Relaxed structures: Hg4Ag5

In Hg4Ag5, a fraction x of the Ag atoms was replaced by Pd. Every composition used one cell of 9 atoms with 5 of these sites, and the atoms and the lattice relaxed.

Hg4Ag4Pd (I4/mmm), relaxed in PBEsol (VASP):
{"group": "I4/mmm", "cell": {"a": 8.805, "c": 4.255}, "sites": [["Ag", "8h", 0.1625, 0.1625, 0.5], ["Hg", "8i", 0, 0.3192, 0], ["Pd", "2a", 0, 0, 0]]}

Hg4Ag2Pd3 (Fmm2), relaxed in PBEsol (VASP):
{"group": "Fmm2", "cell": {"a": 4.162, "b": 12.497, "c": 12.152}, "sites": [["Ag", "4a", 0, 0, 0.0007], ["Ag", "4a", 0, 0, 0.6634], ["Hg", "8c", 0, 0.1592, 0.8435], ["Hg", "8c", 0, 0.1628, 0.159], ["Pd", "4a", 0, 0, 0.3314], ["Pd", "8c", 0, 0.1656, 0.4997]]}

Hg4AgPd4 (I4/mmm), relaxed in PBEsol (VASP):
{"group": "I4/mmm", "cell": {"a": 8.723, "c": 4.08}, "sites": [["Ag", "2a", 0, 0, 0], ["Hg", "8i", 0, 0.3177, 0], ["Pd", "8h", 0.1661, 0.1661, 0.5]]}

Hg4Pd5 (I4/mmm), relaxed in PBEsol (VASP):
{"group": "I4/mmm", "cell": {"a": 8.55, "c": 4.185}, "sites": [["Hg", "8i", 0, 0.316, 0], ["Pd", "2a", 0, 0, 0], ["Pd", "8h", 0.1657, 0.1657, 0.5]]}
